Crystal record: Cs3RbPd2Te3Se (P1)

This crystal was derived from Cs2PdTe2 (Immm) by replacing 25% of the Cs by Rb in an ordered pattern, then replacing 25% of the Te by Se in an ordered pattern.

The DFT code relaxed the cell in r2SCAN, with the DFT code's soft PAW datasets, plane waves to 500 eV, Gaussian smearing of 0.02 eV. That geometry also served for the hybrid HSE06. A copy was also relaxed with PBEsol.

Computing times, on virtual CPUs of a shared AMD EPYC server
Method | k-points | One run
r2SCAN | 4×4×4 | 3.5 min on 1 CPU
PBEsol | 4×4×4 | 93 s on 1 CPU
HSE06 | 2×2×2 | 86 s on 1 CPU
One run is the wall time to compute the 10-atom cell from scratch, at fixed geometry with those k-points, plus any analysis of its bands, orbitals and charges, which differs between methods.

Spin-orbit coupling is left out of the properties listed below, though the crystal holds Te. A review of the runs doubts the mean static permittivity from r2SCAN, as the k-mesh, or the interpolation on it, may be too coarse.

Property | Method and value
Band gap (eV) | r2SCAN gives 1.04, HSE06 gives 1.40, PBEsol gives 0.76
Formation energy (eV/atom) | r2SCAN gives −0.985, PBEsol gives −0.830
Volume per atom (Å³) | r2SCAN gives 36.67, PBEsol gives 34.94
Mean static permittivity | r2SCAN gives 9.8

In r2SCAN the gap is indirect; the valence edge is mainly Te p and Se p.

At 0 K, r2SCAN finds no imaginary vibration at the zone centre, though PBEsol finds almost no stiffness against one strain. Its r2SCAN energy of mixing from Cs3RbPd2Te4 and Cs3RbPd2Se4 in the C2 structure is +8 meV/atom.

data_Cs3RbPd2Te3Se
_symmetry_space_group_name_H-M 'P1'
_symmetry_Int_Tables_number 1
_cell_length_a 7.173
_cell_length_b 7.19
_cell_length_c 8.05
_cell_angle_alpha 106.64
_cell_angle_beta 106.05
_cell_angle_gamma 100.43
loop_
_atom_site_label
_atom_site_fract_x
_atom_site_fract_y
_atom_site_fract_z
Pd1 0.0043 0.0042 0.7467
Pd2 0.0089 0.0088 0.2603
Se1 0.1992 0.2079 0.6045
Te1 0.2157 0.2088 0.1044
Te2 0.809 0.7971 0.9041
Te3 0.7844 0.792 0.3907
Rb1 0.3011 0.684 0.9934
Cs1 0.2967 0.6979 0.5078
Cs2 0.6859 0.2969 0.9861
Cs3 0.6949 0.3024 0.5021